Monoclinic Sn6TeS8 from first principles

This crystal was modelled from Sn2Te3 (R-3m) by replacing 88.9% of the Te by S in an ordered pattern.

We optimised the atoms and lattice with plane-wave r2SCAN+rVV10 in VASP, keeping the symmetry. For comparison we relaxed it with rev-vdW-DF2 (VASP).

Computing times, on virtual CPUs of a shared Intel Xeon server
Method | k-points | One run
r2SCAN+rVV10 (VASP) | 5×5×3 | 3.3 min on 8 CPUs
rev-vdW-DF2 (VASP) | 5×5×3 | 2 min on 8 CPUs
One run is the wall time to compute the 15-atom cell from scratch, at fixed geometry with those k-points, plus any analysis of its bands, orbitals and charges, which differs between methods.

The formation energy's elemental references include the S8 molecule. The density of states is a broadened average over interpolated bands, and can be 20% or more from the value at the Fermi level itself. The k-mesh alone changes the proportions of a cell here by 1.3%, so axial ratios and single lattice constants are uncertain by about that much.

The crystal is monoclinic (Cm). Its primitive cell in POSCAR format:
Sn6TeS8
1.0
5.8532 3.3793 -0.0047
5.8556 -3.3835 -0.0024
1.9565 1.1296 -9.181
Sn S Te
6 8 1
Direct
0.4015 0.9916 0.8194
0.7189 0.3333 0.8193
0.0598 0.6751 0.8194
0.9373 0.3333 0.1899
0.2709 0.6665 0.1874
0.604 0.0002 0.1874
0.9999 0.996 0.999
0.3384 0.3333 0.9997
0.6625 0.6707 0.999
0.8862 0.6741 0.3346
0.227 0.9925 0.3346
0.552 0.3333 0.3342
0.4423 0.6663 0.6746
0.7752 0.0004 0.6746
0.1241 0.3333 0.6271

Property | Method and value
Formation energy (eV/atom) | r2SCAN+rVV10 gives −0.466, rev-vdW-DF2 gives −0.469
Volume per atom (Å³) | r2SCAN+rVV10 gives 24.23, rev-vdW-DF2 gives 24.27
Density of states within 0.4 eV of E_F (states/eV per atom) | r2SCAN+rVV10 gives 0.30, rev-vdW-DF2 gives 0.39

It has no band gap in r2SCAN+rVV10, and the states at the Fermi level are mainly S p and Sn s.

Its r2SCAN+rVV10 energy of mixing from Sn2Te3 and Sn2S3 in the R-3m structure is +3 meV/atom.